Relaxed structures: Fe2Co2Ni

Films of Fe2Co2Ni with (001) faces were cut to different thicknesses. Each has the bulk's composition, and bare surfaces. Indices refer to the conventional cell of the ordered crystal (C2/m). The in-plane lattice was held at the bulk's, and all atoms relaxed.

The (001) surface of Fe2Co2Ni (C2/m), 5.5 Å film, spin-polarized, relaxed in PBE (VASP):
5
Lattice="2.4928 0 0 -1.2464 4.1444 0 0 0 17.3076" pbc="T T F"
Fe 1.246 1.078 6.565
Co 1.246 3.308 7.569
Ni 0 1.425 8.654
Co 0 3.686 9.739
Fe 1.246 1.771 10.742

The (001) surface of Fe2Co2Ni (C2/m), 10.9 Å film, spin-polarized, relaxed in PBE (VASP):
10
Lattice="2.4928 0 0 -1.2464 4.1444 0 0 0 22.7607" pbc="T T F"
Fe 1.246 1.08 6.572
Co 1.246 3.311 7.577
Ni 0 1.435 8.659
Co 0 3.692 9.7
Fe 1.246 1.762 10.817
Fe 1.246 3.937 11.943
Co 0 2.007 13.061
Ni 1.246 0.119 14.102
Co 1.246 2.388 15.184
Fe 0 0.474 16.189

The (001) surface of Fe2Co2Ni (C2/m), 16.4 Å film, spin-polarized, relaxed in PBE (VASP):
15
Lattice="2.4928 0 0 -1.2464 4.1444 0 0 0 28.2138" pbc="T T F"
Fe 1.246 1.076 6.567
Co 1.246 3.309 7.574
Ni 0 1.435 8.653
Co 0 3.693 9.699
Fe 1.246 1.764 10.808
Fe 1.246 3.94 11.947
Co 0 2.005 13.057
Ni 1.246 0.13 14.107
Co 1.246 2.399 15.157
Fe 0 0.464 16.267
Fe 0 2.639 17.406
Co 1.246 0.711 18.515
Ni 1.246 2.969 19.561
Co 0 1.095 20.64
Fe 0 3.328 21.647
